Relaxed structures: ScBi2SbTe6

Biaxial strain was applied to ScBi2SbTe6 in the (0001) plane. Positive strain is tensile. Indices refer to the conventional cell of the ordered crystal (R3m). The atoms and the rest of the lattice relaxed, so that the only stress is the imposed one.

ScBi2SbTe6 (R3m), -1.2% biaxial strain in the (0001) plane, relaxed in PBE+D3(BJ) (VASP):
{"group": "R3m", "cell": {"a": 4.217, "c": 61.286}, "sites": [["Bi", "3a", 0, 0, 0.6987], ["Bi", "3a", 0, 0, 0.8018], ["Sb", "3a", 0, 0, 0.2989], ["Sc", "3a", 0, 0, 0.2], ["Te", "3a", 0, 0, 0.1061], ["Te", "3a", 0, 0, 0.3954], ["Te", "3a", 0, 0, 0.5045], ["Te", "3a", 0, 0, 0.6044], ["Te", "3a", 0, 0, 0.8914], ["Te", "3a", 0, 0, 0.9986]]}

ScBi2SbTe6 (R3m), +1.2% biaxial strain in the (0001) plane, relaxed in PBE+D3(BJ) (VASP):
{"group": "Cm", "cell": {"a": 7.483, "b": 4.319, "c": 20.121, "beta": 97.12}, "sites": [["Bi", "2a", 0.1989, 0.5, 0.0968], ["Bi", "2a", 0.3016, 0.5, 0.4046], ["Sb", "2a", 0.299, 0, 0.8971], ["Sc", "2a", 0.2, 0, 0.5999], ["Te", "2a", 0.0045, 0.5, 0.5134], ["Te", "2a", 0.1046, 0.5, 0.814], ["Te", "2a", 0.106, 0, 0.318], ["Te", "2a", 0.391, 0.5, 0.6729], ["Te", "2a", 0.3956, 0, 0.1867], ["Te", "2a", 0.4988, 0.5, 0.9965]]}

ScBi2SbTe6 (R3m), +2.4% biaxial strain in the (0001) plane, relaxed in PBE+D3(BJ) (VASP):
{"group": "Cm", "cell": {"a": 7.571, "b": 4.371, "c": 19.891, "beta": 97.28}, "sites": [["Bi", "2a", 0.1991, 0.5, 0.0971], ["Bi", "2a", 0.3014, 0.5, 0.4042], ["Sb", "2a", 0.2991, 0, 0.8973], ["Sc", "2a", 0.1999, 0, 0.5999], ["Te", "2a", 0.0044, 0.5, 0.5133], ["Te", "2a", 0.1049, 0.5, 0.8145], ["Te", "2a", 0.1059, 0, 0.3178], ["Te", "2a", 0.3907, 0.5, 0.6722], ["Te", "2a", 0.3956, 0, 0.1868], ["Te", "2a", 0.499, 0.5, 0.9968]]}

ScBi2SbTe6 (R3m), +2.4% biaxial strain in the (0001) plane, other dimensions held, relaxed in PBE+D3(BJ) (VASP):
{"group": "Cm", "cell": {"a": 7.571, "b": 4.371, "c": 20.358, "beta": 97.14}, "sites": [["Bi", "2a", 0.1987, 0.5, 0.0962], ["Bi", "2a", 0.3018, 0.5, 0.4053], ["Sb", "2a", 0.2994, 0, 0.8989], ["Sc", "2a", 0.1997, 0, 0.5988], ["Te", "2a", 0.0043, 0.5, 0.5126], ["Te", "2a", 0.1055, 0.5, 0.8172], ["Te", "2a", 0.1068, 0, 0.3205], ["Te", "2a", 0.3901, 0.5, 0.6696], ["Te", "2a", 0.3948, 0, 0.1842], ["Te", "2a", 0.4989, 0.5, 0.9968]]}
